Relaxed structures: Fe7GaAl4

In Fe7GaAl4, one Al atom in 12 (next to 1 Al, 10 Fe and 3 Ga) was replaced by Zn, Cd or Sn. All runs used one cell of 36 atoms, in which the atoms and the lattice relaxed.

Zn substituting for Al (next to 1 Al, 10 Fe and 3 Ga) in Fe7GaAl4 (P-3m1), 1 in 12, spin-polarized, relaxed in PBEsol:
{"group": "P31m", "cell": {"a": 7.008, "c": 10.067}, "sites": [["Al", "1a", 0, 0, 0.0767], ["Al", "2b", "1/3", "2/3", 0.0781], ["Al", "2b", "1/3", "2/3", 0.3367], ["Al", "3c", 0, 0.6675, 0.924], ["Al", "3c", 0, 0.668, 0.666], ["Fe", "1a", 0, 0, 0.5685], ["Fe", "1a", 0, 0, 0.8149], ["Fe", "2b", "1/3", "2/3", 0.5821], ["Fe", "2b", "1/3", "2/3", 0.8201], ["Fe", "3c", 0, 0.3336, 0.0005], ["Fe", "3c", 0, 0.3344, 0.7627], ["Fe", "3c", 0, 0.3348, 0.2378], ["Fe", "3c", 0, 0.6649, 0.1817], ["Fe", "3c", 0, 0.6746, 0.4217], ["Ga", "3c", 0, 0.3402, 0.4998], ["Zn", "1a", 0, 0, 0.3233]]}

Zn substituting for Al (next to 1 Al, 10 Fe and 3 Ga) in Fe7GaAl4 (P-3m1), 1 in 12, spin-polarized, relaxed in r2SCAN (doubtful):
{"group": "P31m", "cell": {"a": 7.17, "c": 10.183}, "sites": [["Al", "1a", 0, 0, 0.0803], ["Al", "2b", "1/3", "2/3", 0.0763], ["Al", "2b", "1/3", "2/3", 0.3312], ["Al", "3c", 0, 0.667, 0.6691], ["Al", "3c", 0, 0.6712, 0.9234], ["Fe", "1a", 0, 0, 0.5709], ["Fe", "1a", 0, 0, 0.8148], ["Fe", "2b", "1/3", "2/3", 0.5759], ["Fe", "2b", "1/3", "2/3", 0.8169], ["Fe", "3c", 0, 0.3328, 0.2384], ["Fe", "3c", 0, 0.3333, 0.7633], ["Fe", "3c", 0, 0.3342, 0.0011], ["Fe", "3c", 0, 0.6649, 0.1822], ["Fe", "3c", 0, 0.6696, 0.4246], ["Ga", "3c", 0, 0.3354, 0.5005], ["Zn", "1a", 0, 0, 0.3258]]}

Cd substituting for Al (next to 1 Al, 10 Fe and 3 Ga) in Fe7GaAl4 (P-3m1), 1 in 12, spin-polarized, relaxed in PBEsol:
{"group": "P31m", "cell": {"a": 7.04, "c": 10.153}, "sites": [["Al", "1a", 0, 0, 0.0753], ["Al", "2b", "1/3", "2/3", 0.0744], ["Al", "2b", "1/3", "2/3", 0.3311], ["Al", "3c", 0, 0.6637, 0.6684], ["Al", "3c", 0, 0.6656, 0.924], ["Cd", "1a", 0, 0, 0.3321], ["Fe", "1a", 0, 0, 0.5904], ["Fe", "1a", 0, 0, 0.8221], ["Fe", "2b", "1/3", "2/3", 0.5744], ["Fe", "2b", "1/3", "2/3", 0.8164], ["Fe", "3c", 0, 0.332, 0.7638], ["Fe", "3c", 0, 0.3327, 0.9986], ["Fe", "3c", 0, 0.3403, 0.2323], ["Fe", "3c", 0, 0.653, 0.4261], ["Fe", "3c", 0, 0.6634, 0.1807], ["Ga", "3c", 0, 0.3257, 0.5019]]}

Cd substituting for Al (next to 1 Al, 10 Fe and 3 Ga) in Fe7GaAl4 (P-3m1), 1 in 12, spin-polarized, relaxed in r2SCAN (doubtful):
{"group": "P31m", "cell": {"a": 7.199, "c": 10.271}, "sites": [["Al", "1a", 0, 0, 0.0801], ["Al", "2b", "1/3", "2/3", 0.0727], ["Al", "2b", "1/3", "2/3", 0.3257], ["Al", "3c", 0, 0.6585, 0.9228], ["Al", "3c", 0, 0.6621, 0.6701], ["Cd", "1a", 0, 0, 0.3363], ["Fe", "1a", 0, 0, 0.598], ["Fe", "1a", 0, 0, 0.8264], ["Fe", "2b", "1/3", "2/3", 0.5672], ["Fe", "2b", "1/3", "2/3", 0.8134], ["Fe", "3c", 0, 0.3278, 0.9989], ["Fe", "3c", 0, 0.3318, 0.7636], ["Fe", "3c", 0, 0.3377, 0.234], ["Fe", "3c", 0, 0.65, 0.4267], ["Fe", "3c", 0, 0.6604, 0.1807], ["Ga", "3c", 0, 0.3218, 0.5036]]}

Sn substituting for Al (next to 1 Al, 10 Fe and 3 Ga) in Fe7GaAl4 (P-3m1), 1 in 12, spin-polarized, relaxed in PBEsol:
{"group": "P31m", "cell": {"a": 7.031, "c": 10.192}, "sites": [["Al", "1a", 0, 0, 0.0648], ["Al", "2b", "1/3", "2/3", 0.077], ["Al", "2b", "1/3", "2/3", 0.3356], ["Al", "3c", 0, 0.6664, 0.9227], ["Al", "3c", 0, 0.6669, 0.6669], ["Fe", "1a", 0, 0, 0.5815], ["Fe", "1a", 0, 0, 0.8155], ["Fe", "2b", "1/3", "2/3", 0.5802], ["Fe", "2b", "1/3", "2/3", 0.8182], ["Fe", "3c", 0, 0.3338, 0.7646], ["Fe", "3c", 0, 0.3343, 0.9991], ["Fe", "3c", 0, 0.3436, 0.2334], ["Fe", "3c", 0, 0.6613, 0.4245], ["Fe", "3c", 0, 0.6675, 0.1793], ["Ga", "3c", 0, 0.3351, 0.5053], ["Sn", "1a", 0, 0, 0.329]]}

Sn substituting for Al (next to 1 Al, 10 Fe and 3 Ga) in Fe7GaAl4 (P-3m1), 1 in 12, spin-polarized, relaxed in r2SCAN (doubtful):
{"group": "P31m", "cell": {"a": 7.193, "c": 10.299}, "sites": [["Al", "1a", 0, 0, 0.067], ["Al", "2b", "1/3", "2/3", 0.0753], ["Al", "2b", "1/3", "2/3", 0.3298], ["Al", "3c", 0, 0.6606, 0.9229], ["Al", "3c", 0, 0.6661, 0.6703], ["Fe", "1a", 0, 0, 0.584], ["Fe", "1a", 0, 0, 0.8168], ["Fe", "2b", "1/3", "2/3", 0.5723], ["Fe", "2b", "1/3", "2/3", 0.8151], ["Fe", "3c", 0, 0.3306, 0.9987], ["Fe", "3c", 0, 0.3338, 0.7643], ["Fe", "3c", 0, 0.3403, 0.233], ["Fe", "3c", 0, 0.6587, 0.4281], ["Fe", "3c", 0, 0.6646, 0.1824], ["Ga", "3c", 0, 0.3317, 0.5061], ["Sn", "1a", 0, 0, 0.3296]]}
